Relaxed structures: Pb2TiHfO6

Hydrostatic pressure was applied to Pb2TiHfO6. The atoms and the lattice relaxed at each pressure.

Pb2TiHfO6 (P4/mmm), unstable to distortion according to a learned potential, relaxed in r2SCAN (VASP):
{"group": "P4/mmm", "cell": {"a": 4.049, "c": 8.017}, "sites": [["Hf", "1a", 0, 0, 0], ["O", "2e", 0, 0.5, 0.5], ["O", "2f", 0, 0.5, 0], ["O", "2g", 0, 0, 0.2604], ["Pb", "2h", 0.5, 0.5, 0.2616], ["Ti", "1b", 0, 0, 0.5]]}

Pb2TiHfO6 (P4/mmm), at 2 GPa, relaxed in r2SCAN (VASP):
{"group": "P4/mmm", "cell": {"a": 4.034, "c": 7.99}, "sites": [["Hf", "1a", 0, 0, 0], ["O", "2e", 0, 0.5, 0.5], ["O", "2f", 0, 0.5, 0], ["O", "2g", 0, 0, 0.2603], ["Pb", "2h", 0.5, 0.5, 0.2613], ["Ti", "1b", 0, 0, 0.5]]}

Pb2TiHfO6 (P4/mmm), at 2 GPa, relaxed in PBEsol (GPAW):
{"group": "P4/mmm", "cell": {"a": 4.033, "c": 7.972}, "sites": [["Hf", "1a", 0, 0, 0], ["O", "2e", 0, 0.5, 0.5], ["O", "2f", 0, 0.5, 0], ["O", "2g", 0, 0, 0.2612], ["Pb", "2h", 0.5, 0.5, 0.2624], ["Ti", "1b", 0, 0, 0.5]]}

Pb2TiHfO6 (P4/mmm), at 4 GPa, relaxed in r2SCAN (VASP):
{"group": "P4/mmm", "cell": {"a": 4.021, "c": 7.964}, "sites": [["Hf", "1a", 0, 0, 0], ["O", "2e", 0, 0.5, 0.5], ["O", "2f", 0, 0.5, 0], ["O", "2g", 0, 0, 0.2602], ["Pb", "2h", 0.5, 0.5, 0.2611], ["Ti", "1b", 0, 0, 0.5]]}

Pb2TiHfO6 (P4/mmm), at 4 GPa, relaxed in PBEsol (GPAW):
{"group": "P4/mmm", "cell": {"a": 4.019, "c": 7.946}, "sites": [["Hf", "1a", 0, 0, 0], ["O", "2e", 0, 0.5, 0.5], ["O", "2f", 0, 0.5, 0], ["O", "2g", 0, 0, 0.2611], ["Pb", "2h", 0.5, 0.5, 0.2622], ["Ti", "1b", 0, 0, 0.5]]}

Pb2TiHfO6 (P4/mmm), at 8 GPa, relaxed in r2SCAN (VASP):
{"group": "P4/mmm", "cell": {"a": 3.995, "c": 7.915}, "sites": [["Hf", "1a", 0, 0, 0], ["O", "2e", 0, 0.5, 0.5], ["O", "2f", 0, 0.5, 0], ["O", "2g", 0, 0, 0.2601], ["Pb", "2h", 0.5, 0.5, 0.2607], ["Ti", "1b", 0, 0, 0.5]]}

Pb2TiHfO6 (P4/mmm), at 8 GPa, relaxed in PBEsol (GPAW):
{"group": "P4/mmm", "cell": {"a": 3.993, "c": 7.896}, "sites": [["Hf", "1a", 0, 0, 0], ["O", "2e", 0, 0.5, 0.5], ["O", "2f", 0, 0.5, 0], ["O", "2g", 0, 0, 0.261], ["Pb", "2h", 0.5, 0.5, 0.2617], ["Ti", "1b", 0, 0, 0.5]]}
